Relaxed structures: Sb2SeTe2

One point defect at a time was put into Sb2SeTe2: Se vacancy (3-fold site); Te vacancy (site 1 of 4); Se interstitial. The perfect cell has 30 atoms. Its lattice was held, and the atoms relaxed.

Sb2SeTe2 (P1), relaxed in PBE (VASP):
30
Lattice="-7.3546 4.2463 -0.0098 7.3546 8.4926 0.0098 2.4382 -4.2463 -10.444" pbc="T T T"
Se -4.894 0.001 -10.42
Se 2.461 0.001 -10.41
Te -1.245 2.123 -10.407
Te 6.109 2.123 -10.397
Se 2.461 4.247 -10.41
Te 6.109 6.369 -10.397
Sb 1.319 -2.13 -8.506
Sb -2.566 -0.006 -8.504
Sb 4.788 -0.006 -8.494
Sb 1.319 2.117 -8.506
Sb 4.788 4.24 -8.494
Sb 1.319 6.363 -8.506
Se -3.717 2.122 -6.982
Se 3.638 2.122 -6.972
Se 3.638 6.369 -6.972
Te 0.009 -0.003 -6.833
Te 0.009 4.243 -6.833
Te 7.364 4.243 -6.823
Te -1.225 2.126 -3.716
Te -1.225 6.372 -3.716
Te 6.129 6.372 -3.706
Te -4.915 4.249 -3.563
Te 2.439 4.249 -3.554
Te 2.439 8.495 -3.554
Sb -2.413 4.251 -1.965
Sb -2.413 8.498 -1.965
Sb 4.941 8.498 -1.955
Sb 1.181 2.129 -1.813
Sb 1.181 6.375 -1.813
Sb 1.181 10.621 -1.813

A neutral Se vacancy (3-fold site) in Sb2SeTe2 (P1), 30-atom cell, relaxed in PBE (VASP):
29
Lattice="-7.3546 4.2463 -0.0098 7.3546 8.4926 0.0098 2.4382 -4.2463 -10.444" pbc="T T T"
Se 2.432 0.008 -10.407
Te -1.291 2.127 -10.403
Te 6.086 2.093 -10.379
Se 2.468 4.264 -10.409
Te -1.188 -2.105 -10.34
Sb -2.506 -0.156 -8.607
Sb 1.615 -2.007 -8.458
Sb 4.556 -0.06 -8.529
Sb 1.249 2.192 -8.478
Sb 4.826 4.208 -8.477
Sb 1.293 6.373 -8.458
Se 3.607 2.118 -6.996
Se 3.668 6.349 -6.99
Te 0.063 -0.043 -6.885
Te -0.064 4.264 -6.831
Te 7.445 4.313 -6.836
Te -1.251 2.124 -3.703
Te -1.238 6.397 -3.746
Te 6.161 6.359 -3.661
Te -4.933 4.249 -3.573
Te 2.419 4.276 -3.556
Te 2.427 8.507 -3.513
Sb -2.448 4.283 -2.038
Sb -2.433 8.47 -1.973
Sb 4.963 8.404 -1.944
Sb 1.159 2.124 -1.832
Sb 1.181 6.408 -1.831
Sb 1.211 10.621 -1.714
Se -7.342 4.247 -0.019

A neutral Te vacancy (site 1 of 4) in Sb2SeTe2 (P1), 30-atom cell, relaxed in PBE (VASP):
29
Lattice="-7.3546 4.2463 -0.0098 7.3546 8.4926 0.0098 2.4382 -4.2463 -10.444" pbc="T T T"
Se 2.489 -0.021 -10.375
Te -1.204 2.076 -10.445
Te 6.108 2.15 -10.396
Te 6.117 6.386 -10.365
Se 2.462 8.486 -10.301
Sb -2.804 -0.051 -8.667
Sb 4.84 4.224 -8.472
Sb 1.334 -1.602 -8.414
Sb 1.409 1.668 -8.449
Sb -2.39 4.212 -8.4
Sb 1.204 6.332 -8.384
Se 3.675 2.018 -6.973
Se -3.758 2.203 -7.004
Se 3.584 6.402 -6.984
Te 7.306 4.298 -6.83
Te 0.041 4.133 -6.74
Te -1.222 2.098 -3.778
Te -1.21 6.406 -3.732
Te 6.154 6.383 -3.668
Te -4.891 4.251 -3.608
Te 2.464 4.267 -3.591
Te 2.387 8.523 -3.581
Sb 4.883 8.51 -2.061
Sb -2.42 4.26 -2.02
Sb 1.294 2.104 -1.948
Sb 1.184 6.448 -1.865
Sb -2.391 8.476 -1.924
Sb 1.118 10.592 -1.677
Se 0.002 8.527 -0.075

A neutral Se interstitial in Sb2SeTe2 (P1), 30-atom cell, relaxed in PBE (VASP):
31
Lattice="-7.3546 4.2463 -0.0098 7.3546 8.4926 0.0098 2.4382 -4.2463 -10.444" pbc="T T T"
Te -1.136 -2.121 -10.393
Se 2.551 0.009 -10.36
Te -1.158 2.12 -10.416
Se 2.486 8.472 -10.372
Se 2.494 4.298 -10.289
Te 6.219 2.146 -10.247
Sb 1.395 -2.153 -8.54
Sb -2.518 -0.038 -8.508
Sb 1.236 2.059 -8.5
Sb -2.466 4.095 -8.452
Sb 1.36 6.321 -8.524
Sb 4.98 4.418 -8.314
Se -3.621 2.038 -6.968
Se 3.802 6.495 -6.908
Te -0.007 -0.04 -6.845
Te 0.073 4.202 -6.754
Te 7.522 4.351 -6.78
Se 3.191 1.221 -6.61
Se 4.365 3.161 -5.984
Te -1.151 2.099 -3.66
Te 6.221 6.366 -3.637
Te -1.046 6.392 -3.538
Te 2.496 8.456 -3.468
Te -4.847 4.208 -3.444
Te 2.486 4.318 -3.411
Sb -2.305 4.224 -1.901
Sb 5.001 8.451 -1.888
Sb 1.214 2.124 -1.794
Sb -2.312 8.545 -1.798
Sb 1.231 6.34 -1.665
Sb 1.234 10.567 -1.748
